Relaxed structures: CrO3

One point defect at a time was put into CrO3: O vacancy (site 1 of 3); O vacancy (site 3 of 3); Cr vacancy. The perfect cell has 32 atoms. Its lattice was held, and the atoms relaxed.

A neutral Cr vacancy in CrO3 (Ama2), 32-atom cell, spin-polarized, relaxed in r2SCAN+rVV10:
31
Lattice="5.6836 0 4.6829 5.6836 0 -4.6829 0 8.256 0" pbc="T T T"
O 5.688 0.001 -4.162
Cr 7.123 5.009 -2.318
Cr 4.263 3.216 -2.237
O 2.857 4.144 -1.854
O 5.669 4.144 -1.854
O 4.263 7.264 -1.761
O 8.501 4.27 -1.696
O 7.071 6.472 -1.727
O 7.199 1.001 -1.617
O 4.263 1.933 -1.32
Cr 4.263 7.334 -0.2
Cr 1.43 0.82 -0.07
Cr 7.095 0.82 -0.07
Cr 9.946 7.445 -0.077
O 4.263 5.878 0.367
O 9.946 5.943 0.371
O 2.839 8.158 0.386
O 5.686 8.158 0.386
O 8.521 0.001 0.521
O 1.526 2.242 0.577
O 7 2.242 0.577
O 1.6 5.068 0.792
O 6.925 5.068 0.792
O 9.946 2.785 0.943
O 4.263 3.146 1.634
O 4.263 2.002 1.915
Cr 7.086 5.009 2.365
O 5.708 4.27 2.987
O 7.138 6.472 2.956
O 4.263 7.509 3.045
O 7.01 1.001 3.065

A neutral Cr vacancy in CrO3 (Ama2), 32-atom cell, spin-polarized, relaxed in rVV10:
31
Lattice="5.7555 0 4.7494 5.7555 0 -4.7494 0 8.3522 0" pbc="T T T"
O 5.761 0.002 -4.225
Cr 4.317 3.258 -2.279
Cr 7.256 5.04 -2.348
O 2.891 4.204 -1.926
O 5.743 4.204 -1.926
O 4.317 7.369 -1.812
O 7.309 1.021 -1.651
O 8.592 4.256 -1.696
O 7.212 6.524 -1.726
O 4.317 1.988 -1.301
Cr 4.317 7.432 -0.228
Cr 1.443 0.838 -0.08
Cr 7.19 0.838 -0.08
Cr 10.072 7.536 -0.089
O 4.317 5.953 0.346
O 10.072 6.01 0.353
O 2.876 8.266 0.373
O 5.757 8.266 0.373
O 8.627 0.002 0.524
O 1.538 2.279 0.584
O 7.095 2.279 0.584
O 1.692 5.128 0.804
O 6.941 5.128 0.804
O 10.072 2.767 0.96
O 4.317 3.222 1.789
O 4.317 2.048 1.976
Cr 7.133 5.04 2.402
O 7.177 6.524 3.023
O 7.08 1.021 3.098
O 5.796 4.256 3.054
O 4.317 7.621 3.076
